Relaxed structures: Li4AgF5

Biaxial strain was applied to Li4AgF5 in the (0001) plane. Positive strain is tensile. Indices refer to the conventional cell of the ordered crystal (R-3m). The atoms and the rest of the lattice relaxed, so that the only stress is the imposed one.

Li4AgF5 (R-3m), +1% biaxial strain in the (0001) plane, relaxed in PBE (VASP):
{"group": "R-3m", "cell": {"a": 2.958, "c": 38.574}, "sites": [["Ag", "3a", 0, 0, 0], ["F", "3b", 0, 0, 0.5], ["F", "6c", 0, 0, 0.1066], ["F", "6c", 0, 0, 0.2857], ["Li", "6c", 0, 0, 0.1967], ["Li", "6c", 0, 0, 0.4097]]}

Li4AgF5 (R-3m), +2% biaxial strain in the (0001) plane, relaxed in PBE (VASP):
{"group": "R-3m", "cell": {"a": 2.988, "c": 38.384}, "sites": [["Ag", "3a", 0, 0, 0], ["F", "3b", 0, 0, 0.5], ["F", "6c", 0, 0, 0.1066], ["F", "6c", 0, 0, 0.2858], ["Li", "6c", 0, 0, 0.1967], ["Li", "6c", 0, 0, 0.4097]]}

Li4AgF5 (R-3m), +3% biaxial strain in the (0001) plane, relaxed in PBE (VASP):
{"group": "R-3m", "cell": {"a": 3.017, "c": 38.191}, "sites": [["Ag", "3a", 0, 0, 0], ["F", "3b", 0, 0, 0.5], ["F", "6c", 0, 0, 0.1065], ["F", "6c", 0, 0, 0.2859], ["Li", "6c", 0, 0, 0.1967], ["Li", "6c", 0, 0, 0.4096]]}

Li4AgF5 (R-3m), +3% biaxial strain in the (0001) plane, other dimensions held, relaxed in PBE (VASP):
{"group": "R-3m", "cell": {"a": 3.017, "c": 38.761}, "sites": [["Ag", "3a", 0, 0, 0], ["F", "3b", 0, 0, 0.5], ["F", "6c", 0, 0, 0.1064], ["F", "6c", 0, 0, 0.2861], ["Li", "6c", 0, 0, 0.1968], ["Li", "6c", 0, 0, 0.4094]]}
